Magnetic moments of AgCrF5 (P21/c)

The starting structure is that of LiMnF5 (P21/c), with Mn replaced by Cr, and Li replaced by Ag.

Method
VASP relaxed the atoms and the lattice in PBE+U, with PBE PAW potentials (F, Cr_pv, Ag), a 520 eV cutoff, Gaussian smearing of 0.05 eV, U = 3.7 eV on Cr d and 3×4×3 k-points along the computed cell's own vectors. r2SCAN was run once at that geometry, with no U, from the same starting spins. Its potential for Cr has the 3p shell in the core. The spins are collinear and spin–orbit coupling is left out, so no moment has an orbital part. An atom's moment is the part within a sphere round it, so the atoms' moments needn't add up to the cell's. In a test, such moments on V to Ni lay typically 0.2 to 0.4 μB from measured ordered moments. In a test, a search of spin orders like the one below ended with antiparallel spins for three in four known antiferromagnets, and with parallel ones for seven in eight ferromagnets.

Computing times, on virtual CPUs of a shared Intel Xeon server
Method | k-points | Work | Runs | Total CPU time
PBE+U (VASP) | 3×4×3 | 1 cell of 28 atoms, relaxed | 11 | 12 h
r2SCAN (VASP) | 3×4×3 | 1 cell of 28 atoms, fixed geometry | 1 | 3.9 h
A total includes any relaxation, mostly from another method's geometry, and further runs for band edges, spin states, other properties or references, whose cells and meshes can differ.

A machine-learned potential finds that the relaxed structure, once disturbed, distorts and gains about 18 meV per atom or more. The PBE+U formation energy is against the pure elements, each relaxed by the same method but with no U on Cr. It includes the fitted corrections of Wang et al. (2021) that the Materials Project uses: −0.462 eV for each F and −1.999 eV for each Cr. In a test on known compounds, such values lay typically 0.05 eV per atom from measured enthalpies, and over 0.18 in one case of ten. It doesn't show whether the crystal is stable against other compounds.

Structure
The crystal is monoclinic (P21/c). Its 28-atom cell in fractional coordinates:
a, b, c = 7.633, 6.663, 8.766 Å; α, β, γ = 90°, 115.38°, 90°
F 0.5071 0.2884 0.495
F 0.5633 0.0061 0.7357
F 0.9745 0.7078 0.4875
F 0.223 0.9936 0.4457
F 0.8346 0.477 0.764
F 0.5071 0.2116 0.995
F 0.1654 0.977 0.736
F 0.777 0.4936 0.0543
F 0.0255 0.2078 0.0125
F 0.5633 0.4939 0.2357
F 0.4367 0.5061 0.7643
F 0.9745 0.7922 0.9875
F 0.223 0.5064 0.9457
F 0.8346 0.023 0.264
F 0.4929 0.7884 0.005
F 0.1654 0.523 0.236
F 0.777 0.0064 0.5543
F 0.0255 0.2922 0.5125
F 0.4367 0.9939 0.2643
F 0.4929 0.7116 0.505
Cr 0 0 0.5
Cr 0.5 0 0.5
Cr 0 0.5 0
Cr 0.5 0.5 0
Ag 0.2533 0.5062 0.5017
Ag 0.7467 0.0062 0.9983
Ag 0.2533 0.9938 0.0017
Ag 0.7467 0.4938 0.4983

Spin moments in μB, in the same order of atoms:
PBE+U: −0.09 −0.09 −0.08 0.00 −0.08 −0.09 −0.08 0.00 −0.08 −0.09 −0.09 −0.08 0.00 −0.08 −0.09 −0.08 0.00 −0.08 −0.09 −0.09 2.83 2.80 2.83 2.80 −0.53 −0.53 −0.53 −0.53
r2SCAN: −0.06 −0.07 −0.05 0.01 −0.06 −0.06 −0.06 0.01 −0.05 −0.07 −0.07 −0.05 0.01 −0.06 −0.06 −0.06 0.01 −0.05 −0.07 −0.06 2.71 2.67 2.71 2.67 −0.52 −0.52 −0.52 −0.52

Results
Net spin moment of the 28-atom cell: PBE+U gives 8.00 μB, r2SCAN gives 8.00 μB
Formation energy: PBE+U gives −2.322 eV/atom
Volume: PBE+U gives 14.38 Å³ per atom

In PBE+U the state given has antiparallel spins that don't cancel, and a gap at the computed k-points. Its spins started with sizes of 4 μB on Cr. The crystal was first relaxed from a start with parallel spins, and two other patterns of signs were then tried at that geometry. The first state is the one given. The nearest other had antiparallel spins that cancel, and lay 131 meV per atom of Cr above it. An order that wasn't tried may lie lower. The relaxation kept the symmetry of the atoms and their starting spins. Any distortions of under 0.02 Å were then averaged out.